Relaxed structures: NbGa3

Biaxial strain was applied to NbGa3 in the (001) plane. Positive strain is tensile. The atoms and the rest of the lattice relaxed, so that the only stress is the imposed one.

NbGa3 (I4/mmm), -1.5% biaxial strain in the (001) plane, relaxed in PBEsol (our DFT code):
{"group": "I4/mmm", "cell": {"a": 3.717, "c": 8.732}, "sites": [["Ga", "2b", 0, 0, 0.5], ["Ga", "4d", 0, 0.5, 0.25], ["Nb", "2a", 0, 0, 0]]}

NbGa3 (I4/mmm), -1.5% biaxial strain in the (001) plane, relaxed in LDA (GPAW):
{"group": "I4/mmm", "cell": {"a": 3.687, "c": 8.675}, "sites": [["Ga", "2b", 0, 0, 0.5], ["Ga", "4d", 0, 0.5, 0.25], ["Nb", "2a", 0, 0, 0]]}

NbGa3 (I4/mmm), -1.5% biaxial strain in the (001) plane, relaxed in r2SCAN (our DFT code):
{"group": "I4/mmm", "cell": {"a": 3.734, "c": 8.774}, "sites": [["Ga", "2b", 0, 0, 0.5], ["Ga", "4d", 0, 0.5, 0.25], ["Nb", "2a", 0, 0, 0]]}

NbGa3 (I4/mmm), -1.5% biaxial strain in the (001) plane, relaxed in PBE (CP2K):
{"group": "I4/mmm", "cell": {"a": 3.772, "c": 8.879}, "sites": [["Ga", "2b", 0, 0, 0.5], ["Ga", "4d", 0, 0.5, 0.25], ["Nb", "2a", 0, 0, 0]]}

NbGa3 (I4/mmm), -0.75% biaxial strain in the (001) plane, relaxed in PBEsol (our DFT code):
{"group": "I4/mmm", "cell": {"a": 3.745, "c": 8.704}, "sites": [["Ga", "2b", 0, 0, 0.5], ["Ga", "4d", 0, 0.5, 0.25], ["Nb", "2a", 0, 0, 0]]}

NbGa3 (I4/mmm), -0.75% biaxial strain in the (001) plane, relaxed in LDA (GPAW):
{"group": "I4/mmm", "cell": {"a": 3.715, "c": 8.646}, "sites": [["Ga", "2b", 0, 0, 0.5], ["Ga", "4d", 0, 0.5, 0.25], ["Nb", "2a", 0, 0, 0]]}

NbGa3 (I4/mmm), -0.75% biaxial strain in the (001) plane, relaxed in r2SCAN (our DFT code):
{"group": "I4/mmm", "cell": {"a": 3.763, "c": 8.748}, "sites": [["Ga", "2b", 0, 0, 0.5], ["Ga", "4d", 0, 0.5, 0.25], ["Nb", "2a", 0, 0, 0]]}

NbGa3 (I4/mmm), -0.75% biaxial strain in the (001) plane, relaxed in PBE (CP2K):
{"group": "I4/mmm", "cell": {"a": 3.801, "c": 8.852}, "sites": [["Ga", "2b", 0, 0, 0.5], ["Ga", "4d", 0, 0.5, 0.25], ["Nb", "2a", 0, 0, 0]]}

NbGa3 (I4/mmm), +0.75% biaxial strain in the (001) plane, relaxed in PBEsol (our DFT code):
{"group": "I4/mmm", "cell": {"a": 3.802, "c": 8.65}, "sites": [["Ga", "2b", 0, 0, 0.5], ["Ga", "4d", 0, 0.5, 0.25], ["Nb", "2a", 0, 0, 0]]}

NbGa3 (I4/mmm), +0.75% biaxial strain in the (001) plane, relaxed in LDA (GPAW):
{"group": "I4/mmm", "cell": {"a": 3.771, "c": 8.588}, "sites": [["Ga", "2b", 0, 0, 0.5], ["Ga", "4d", 0, 0.5, 0.25], ["Nb", "2a", 0, 0, 0]]}

NbGa3 (I4/mmm), +0.75% biaxial strain in the (001) plane, relaxed in r2SCAN (our DFT code):
{"group": "I4/mmm", "cell": {"a": 3.82, "c": 8.695}, "sites": [["Ga", "2b", 0, 0, 0.5], ["Ga", "4d", 0, 0.5, 0.25], ["Nb", "2a", 0, 0, 0]]}

NbGa3 (I4/mmm), +0.75% biaxial strain in the (001) plane, relaxed in PBE (CP2K):
{"group": "I4/mmm", "cell": {"a": 3.858, "c": 8.799}, "sites": [["Ga", "2b", 0, 0, 0.5], ["Ga", "4d", 0, 0.5, 0.25], ["Nb", "2a", 0, 0, 0]]}

NbGa3 (I4/mmm), +1.5% biaxial strain in the (001) plane, relaxed in PBEsol (our DFT code):
{"group": "I4/mmm", "cell": {"a": 3.83, "c": 8.622}, "sites": [["Ga", "2b", 0, 0, 0.5], ["Ga", "4d", 0, 0.5, 0.25], ["Nb", "2a", 0, 0, 0]]}

NbGa3 (I4/mmm), +1.5% biaxial strain in the (001) plane, relaxed in LDA (GPAW):
{"group": "I4/mmm", "cell": {"a": 3.799, "c": 8.559}, "sites": [["Ga", "2b", 0, 0, 0.5], ["Ga", "4d", 0, 0.5, 0.25], ["Nb", "2a", 0, 0, 0]]}

NbGa3 (I4/mmm), +1.5% biaxial strain in the (001) plane, relaxed in r2SCAN (our DFT code):
{"group": "I4/mmm", "cell": {"a": 3.848, "c": 8.668}, "sites": [["Ga", "2b", 0, 0, 0.5], ["Ga", "4d", 0, 0.5, 0.25], ["Nb", "2a", 0, 0, 0]]}

NbGa3 (I4/mmm), +1.5% biaxial strain in the (001) plane, relaxed in PBE (CP2K):
{"group": "I4/mmm", "cell": {"a": 3.887, "c": 8.772}, "sites": [["Ga", "2b", 0, 0, 0.5], ["Ga", "4d", 0, 0.5, 0.25], ["Nb", "2a", 0, 0, 0]]}

NbGa3 (I4/mmm), +1.5% biaxial strain in the (001) plane, other dimensions held, relaxed in PBEsol (our DFT code):
{"group": "I4/mmm", "cell": {"a": 3.83, "c": 8.677}, "sites": [["Ga", "2b", 0, 0, 0.5], ["Ga", "4d", 0, 0.5, 0.25], ["Nb", "2a", 0, 0, 0]]}

NbGa3 (I4/mmm), +1.5% biaxial strain in the (001) plane, other dimensions held, relaxed in LDA (GPAW):
{"group": "I4/mmm", "cell": {"a": 3.799, "c": 8.617}, "sites": [["Ga", "2b", 0, 0, 0.5], ["Ga", "4d", 0, 0.5, 0.25], ["Nb", "2a", 0, 0, 0]]}

NbGa3 (I4/mmm), +1.5% biaxial strain in the (001) plane, other dimensions held, relaxed in r2SCAN (our DFT code):
{"group": "I4/mmm", "cell": {"a": 3.848, "c": 8.721}, "sites": [["Ga", "2b", 0, 0, 0.5], ["Ga", "4d", 0, 0.5, 0.25], ["Nb", "2a", 0, 0, 0]]}

NbGa3 (I4/mmm), +1.5% biaxial strain in the (001) plane, other dimensions held, relaxed in PBE (CP2K):
{"group": "I4/mmm", "cell": {"a": 3.887, "c": 8.825}, "sites": [["Ga", "2b", 0, 0, 0.5], ["Ga", "4d", 0, 0.5, 0.25], ["Nb", "2a", 0, 0, 0]]}
